Relaxed structures: Mg2HfZr7Zn2

A uniaxial stress strained Mg2HfZr7Zn2 along [001]. Positive strain is tensile. The atoms and the rest of the lattice relaxed, so that the only stress is the imposed one.

Mg2HfZr7Zn2 (I4mm), relaxed in r2SCAN (our DFT code):
{"group": "I4mm", "cell": {"a": 4.552, "c": 25.187}, "sites": [["Hf", "2a", 0, 0, 0.1784], ["Mg", "2a", 0, 0, 0.0003], ["Mg", "2a", 0, 0, 0.5003], ["Zn", "4b", 0, 0.5, 0.2491], ["Zr", "2a", 0, 0, 0.3202], ["Zr", "2a", 0, 0, 0.6793], ["Zr", "2a", 0, 0, 0.8212], ["Zr", "4b", 0, 0.5, 0.094], ["Zr", "4b", 0, 0.5, 0.407]]}

Mg2HfZr7Zn2 (I4mm), relaxed in rVV10 (VASP):
{"group": "I4mm", "cell": {"a": 4.565, "c": 25.276}, "sites": [["Hf", "2a", 0, 0, 0.1775], ["Mg", "2a", 0, 0, 0.0003], ["Mg", "2a", 0, 0, 0.5003], ["Zn", "4b", 0, 0.5, 0.2492], ["Zr", "2a", 0, 0, 0.3211], ["Zr", "2a", 0, 0, 0.6783], ["Zr", "2a", 0, 0, 0.8219], ["Zr", "4b", 0, 0.5, 0.0923], ["Zr", "4b", 0, 0.5, 0.4088]]}

Mg2HfZr7Zn2 (I4mm), relaxed in r2SCAN+SOC (our DFT code):
{"group": "I4mm", "cell": {"a": 4.552, "c": 25.175}, "sites": [["Hf", "2a", 0, 0, 0.1784], ["Mg", "2a", 0, 0, 0.0003], ["Mg", "2a", 0, 0, 0.5003], ["Zn", "4b", 0, 0.5, 0.2491], ["Zr", "2a", 0, 0, 0.3201], ["Zr", "2a", 0, 0, 0.6793], ["Zr", "2a", 0, 0, 0.8212], ["Zr", "4b", 0, 0.5, 0.094], ["Zr", "4b", 0, 0.5, 0.407]]}

Mg2HfZr7Zn2 (I4mm), relaxed in MS1 (VASP):
{"group": "I4mm", "cell": {"a": 4.544, "c": 25.175}, "sites": [["Hf", "2a", 0, 0, 0.1782], ["Mg", "2a", 0, 0, 0.0001], ["Mg", "2a", 0, 0, 0.5001], ["Zn", "4b", 0, 0.5, 0.2495], ["Zr", "2a", 0, 0, 0.3201], ["Zr", "2a", 0, 0, 0.6794], ["Zr", "2a", 0, 0, 0.8211], ["Zr", "4b", 0, 0.5, 0.0942], ["Zr", "4b", 0, 0.5, 0.4068]]}

Mg2HfZr7Zn2 (I4mm), relaxed in HSE06 (our DFT code):
{"group": "I4mm", "cell": {"a": 4.58, "c": 25.031}, "sites": [["Hf", "2a", 0, 0, 0.1772], ["Mg", "2a", 0, 0, 0.0001], ["Mg", "2a", 0, 0, 0.5003], ["Zn", "4b", 0, 0.5, 0.2495], ["Zr", "2a", 0, 0, 0.3216], ["Zr", "2a", 0, 0, 0.6782], ["Zr", "2a", 0, 0, 0.8224], ["Zr", "4b", 0, 0.5, 0.0937], ["Zr", "4b", 0, 0.5, 0.407]]}

Mg2HfZr7Zn2 (I4mm), +1% uniaxial strain along [001], relaxed in r2SCAN (our DFT code):
{"group": "I4mm", "cell": {"a": 4.534, "c": 25.439}, "sites": [["Hf", "2a", 0, 0, 0.1785], ["Mg", "2a", 0, 0, 0.0003], ["Mg", "2a", 0, 0, 0.5003], ["Zn", "4b", 0, 0.5, 0.2491], ["Zr", "2a", 0, 0, 0.32], ["Zr", "2a", 0, 0, 0.6794], ["Zr", "2a", 0, 0, 0.8211], ["Zr", "4b", 0, 0.5, 0.0943], ["Zr", "4b", 0, 0.5, 0.4067]]}

Mg2HfZr7Zn2 (I4mm), +1% uniaxial strain along [001], relaxed in PBEsol (our DFT code):
{"group": "I4mm", "cell": {"a": 4.437, "c": 25.6}, "sites": [["Hf", "2a", 0, 0, 0.1785], ["Mg", "2a", 0, 0, 0.0003], ["Mg", "2a", 0, 0, 0.5003], ["Zn", "4b", 0, 0.5, 0.2492], ["Zr", "2a", 0, 0, 0.32], ["Zr", "2a", 0, 0, 0.6793], ["Zr", "2a", 0, 0, 0.821], ["Zr", "4b", 0, 0.5, 0.0943], ["Zr", "4b", 0, 0.5, 0.4069]]}

Mg2HfZr7Zn2 (I4mm), +1% uniaxial strain along [001], relaxed in HSE06 (our DFT code):
{"group": "I4mm", "cell": {"a": 4.564, "c": 25.274}, "sites": [["Hf", "2a", 0, 0, 0.1773], ["Mg", "2a", 0, 0, 0.0001], ["Mg", "2a", 0, 0, 0.5002], ["Zn", "4b", 0, 0.5, 0.2495], ["Zr", "2a", 0, 0, 0.3215], ["Zr", "2a", 0, 0, 0.6784], ["Zr", "2a", 0, 0, 0.8223], ["Zr", "4b", 0, 0.5, 0.0941], ["Zr", "4b", 0, 0.5, 0.4066]]}

Mg2HfZr7Zn2 (I4mm), +2% uniaxial strain along [001], relaxed in r2SCAN (our DFT code):
{"group": "I4mm", "cell": {"a": 4.516, "c": 25.691}, "sites": [["Hf", "2a", 0, 0, 0.1785], ["Mg", "2a", 0, 0, 0.0003], ["Mg", "2a", 0, 0, 0.5003], ["Zn", "4b", 0, 0.5, 0.2491], ["Zr", "2a", 0, 0, 0.3199], ["Zr", "2a", 0, 0, 0.6796], ["Zr", "2a", 0, 0, 0.821], ["Zr", "4b", 0, 0.5, 0.0948], ["Zr", "4b", 0, 0.5, 0.4064]]}

Mg2HfZr7Zn2 (I4mm), +2% uniaxial strain along [001], relaxed in PBEsol (our DFT code):
{"group": "I4mm", "cell": {"a": 4.416, "c": 25.853}, "sites": [["Hf", "2a", 0, 0, 0.1784], ["Mg", "2a", 0, 0, 0.0003], ["Mg", "2a", 0, 0, 0.5003], ["Zn", "4b", 0, 0.5, 0.2493], ["Zr", "2a", 0, 0, 0.3201], ["Zr", "2a", 0, 0, 0.6792], ["Zr", "2a", 0, 0, 0.821], ["Zr", "4b", 0, 0.5, 0.0944], ["Zr", "4b", 0, 0.5, 0.4067]]}

Mg2HfZr7Zn2 (I4mm), +2% uniaxial strain along [001], relaxed in HSE06 (our DFT code):
{"group": "I4mm", "cell": {"a": 4.548, "c": 25.524}, "sites": [["Hf", "2a", 0, 0, 0.1774], ["Mg", "2a", 0, 0, 0.0001], ["Mg", "2a", 0, 0, 0.5002], ["Zn", "4b", 0, 0.5, 0.2495], ["Zr", "2a", 0, 0, 0.3213], ["Zr", "2a", 0, 0, 0.6786], ["Zr", "2a", 0, 0, 0.8221], ["Zr", "4b", 0, 0.5, 0.0946], ["Zr", "4b", 0, 0.5, 0.4061]]}

Mg2HfZr7Zn2 (I4mm), +3% uniaxial strain along [001], relaxed in r2SCAN (our DFT code):
{"group": "I4mm", "cell": {"a": 4.499, "c": 25.943}, "sites": [["Hf", "2a", 0, 0, 0.1787], ["Mg", "2a", 0, 0, 0.0003], ["Mg", "2a", 0, 0, 0.5003], ["Zn", "4b", 0, 0.5, 0.2491], ["Zr", "2a", 0, 0, 0.3197], ["Zr", "2a", 0, 0, 0.6797], ["Zr", "2a", 0, 0, 0.8208], ["Zr", "4b", 0, 0.5, 0.0953], ["Zr", "4b", 0, 0.5, 0.4059]]}

Mg2HfZr7Zn2 (I4mm), +3% uniaxial strain along [001], relaxed in PBEsol (our DFT code):
{"group": "I4mm", "cell": {"a": 4.391, "c": 26.107}, "sites": [["Hf", "2a", 0, 0, 0.178], ["Mg", "2a", 0, 0, 0.0003], ["Mg", "2a", 0, 0, 0.5003], ["Zn", "4b", 0, 0.5, 0.2493], ["Zr", "2a", 0, 0, 0.3204], ["Zr", "2a", 0, 0, 0.6789], ["Zr", "2a", 0, 0, 0.8213], ["Zr", "4b", 0, 0.5, 0.0941], ["Zr", "4b", 0, 0.5, 0.4069]]}

Mg2HfZr7Zn2 (I4mm), +3% uniaxial strain along [001], relaxed in rVV10 (VASP):
{"group": "I4mm", "cell": {"a": 4.509, "c": 26.035}, "sites": [["Hf", "2a", 0, 0, 0.1774], ["Mg", "2a", 0, 0, 0.0003], ["Mg", "2a", 0, 0, 0.5003], ["Zn", "4b", 0, 0.5, 0.2492], ["Zr", "2a", 0, 0, 0.321], ["Zr", "2a", 0, 0, 0.6784], ["Zr", "2a", 0, 0, 0.8219], ["Zr", "4b", 0, 0.5, 0.0929], ["Zr", "4b", 0, 0.5, 0.4082]]}

Mg2HfZr7Zn2 (I4mm), +3% uniaxial strain along [001], relaxed in r2SCAN+SOC (our DFT code):
{"group": "I4mm", "cell": {"a": 4.499, "c": 25.93}, "sites": [["Hf", "2a", 0, 0, 0.1787], ["Mg", "2a", 0, 0, 0.0003], ["Mg", "2a", 0, 0, 0.5003], ["Zn", "4b", 0, 0.5, 0.2491], ["Zr", "2a", 0, 0, 0.3196], ["Zr", "2a", 0, 0, 0.6797], ["Zr", "2a", 0, 0, 0.8208], ["Zr", "4b", 0, 0.5, 0.0953], ["Zr", "4b", 0, 0.5, 0.4059]]}

Mg2HfZr7Zn2 (I4mm), +3% uniaxial strain along [001], relaxed in MS1 (VASP):
{"group": "I4mm", "cell": {"a": 4.491, "c": 25.922}, "sites": [["Hf", "2a", 0, 0, 0.1784], ["Mg", "2a", 0, 0, 0.0004], ["Mg", "2a", 0, 0, 0.5005], ["Zn", "4b", 0, 0.5, 0.2488], ["Zr", "2a", 0, 0, 0.3197], ["Zr", "2a", 0, 0, 0.6796], ["Zr", "2a", 0, 0, 0.8207], ["Zr", "4b", 0, 0.5, 0.0955], ["Zr", "4b", 0, 0.5, 0.4061]]}

Mg2HfZr7Zn2 (I4mm), +3% uniaxial strain along [001], relaxed in HSE06 (our DFT code):
{"group": "I4mm", "cell": {"a": 4.531, "c": 25.774}, "sites": [["Hf", "2a", 0, 0, 0.1777], ["Mg", "2a", 0, 0, 0.0001], ["Mg", "2a", 0, 0, 0.5002], ["Zn", "4b", 0, 0.5, 0.2495], ["Zr", "2a", 0, 0, 0.3209], ["Zr", "2a", 0, 0, 0.6789], ["Zr", "2a", 0, 0, 0.8217], ["Zr", "4b", 0, 0.5, 0.0953], ["Zr", "4b", 0, 0.5, 0.4054]]}

Mg2HfZr7Zn2 (I4mm), +3% uniaxial strain along [001], other dimensions held, relaxed in r2SCAN (our DFT code):
{"group": "I4mm", "cell": {"a": 4.552, "c": 25.943}, "sites": [["Hf", "2a", 0, 0, 0.179], ["Mg", "2a", 0, 0, 0.0003], ["Mg", "2a", 0, 0, 0.5003], ["Zn", "4b", 0, 0.5, 0.2491], ["Zr", "2a", 0, 0, 0.3194], ["Zr", "2a", 0, 0, 0.6801], ["Zr", "2a", 0, 0, 0.8205], ["Zr", "4b", 0, 0.5, 0.0962], ["Zr", "4b", 0, 0.5, 0.4049]]}

Mg2HfZr7Zn2 (I4mm), +3% uniaxial strain along [001], other dimensions held, relaxed in PBEsol (our DFT code):
{"group": "I4mm", "cell": {"a": 4.457, "c": 26.107}, "sites": [["Hf", "2a", 0, 0, 0.1789], ["Mg", "2a", 0, 0, 0.0003], ["Mg", "2a", 0, 0, 0.5002], ["Zn", "4b", 0, 0.5, 0.2492], ["Zr", "2a", 0, 0, 0.3195], ["Zr", "2a", 0, 0, 0.6798], ["Zr", "2a", 0, 0, 0.8205], ["Zr", "4b", 0, 0.5, 0.096], ["Zr", "4b", 0, 0.5, 0.4051]]}

Mg2HfZr7Zn2 (I4mm), +3% uniaxial strain along [001], other dimensions held, relaxed in HSE06 (our DFT code):
{"group": "I4mm", "cell": {"a": 4.581, "c": 25.774}, "sites": [["Hf", "2a", 0, 0, 0.178], ["Mg", "2a", 0, 0, 0.0001], ["Mg", "2a", 0, 0, 0.5002], ["Zn", "4b", 0, 0.5, 0.2495], ["Zr", "2a", 0, 0, 0.3207], ["Zr", "2a", 0, 0, 0.6791], ["Zr", "2a", 0, 0, 0.8215], ["Zr", "4b", 0, 0.5, 0.0961], ["Zr", "4b", 0, 0.5, 0.4046]]}
